Na2LaInTe4 (P2/m)

This crystal was modelled from Na2BiInSe4 (P2/m) by replacing Se by Te, then replacing Bi by La.

The geometry is from r2SCAN (our DFT code, 500 eV cutoff) under symmetry constraints. Single-point runs followed with the hybrid HSE06 (VASP). Values from PBEsol (our DFT code) follow a separate relaxation.

Computing times, on virtual CPUs of a shared Intel Xeon server
Method | k-points | One run
r2SCAN (our DFT code) | 4×6×4 | 3.6 min on 1 CPU
PBEsol (our DFT code) | 4×6×4 | 2.2 min on 1 CPU
LAK (VASP) | 4×6×4 | not given
MVS (VASP) | 4×6×4 | not given
M05-2X (VASP) | 2×3×2 | not given
HSE06 (VASP) | 2×3×2 | not given
One run is the wall time to compute the 8-atom cell from scratch, at fixed geometry with those k-points, plus any analysis of its bands, orbitals and charges, which differs between methods.

Spin-orbit coupling is left out of the properties listed below, though the crystal holds Te.

Monoclinic, P2/m (No. 10), with a = 7.806 Å, b = 4.451 Å, c = 7.997 Å, β = 109.0°
Na 1a (0, 0, 0), 1e (1/2, 1/2, 0)
Te 2m (0.255, 0, 0.745), 2n (0.280, 1/2, 0.275)
In 1g (1/2, 0, 1/2)
La 1f (0, 1/2, 1/2)

Na has 6 Te at 3.20 to 3.38 Å; La has 6 Te at 3.20 to 3.25 Å; In has 6 Te at 3.02 to 3.15 Å.

Band gap (eV): r2SCAN gives 0.30, HSE06 gives 0.56, PBEsol gives 0.00
Formation energy (eV/atom): r2SCAN gives −1.144, PBEsol gives −0.899
Volume per atom (Å³): r2SCAN gives 32.85, PBEsol gives 31.79
Bulk modulus (GPa): PBEsol gives 29
Harmonic-mean electron mass (m_e): r2SCAN gives 0.443
Harmonic-mean hole mass (m_e): r2SCAN gives 0.31

In r2SCAN the valence edge is mainly Te p; the conduction edge is mainly Te p and In s. M05-2X typically makes a semiconductor's gap 2.1 eV too wide. The hybrid M05-2X in the program VASP disagrees on the band gap, giving 2.84 eV.

At 0 K, r2SCAN finds no imaginary vibration at the zone centre, though the machine-learned potential MACE-MPA-0 finds it unstable, with imaginary vibration at the zone centre (down to 51i cm⁻¹).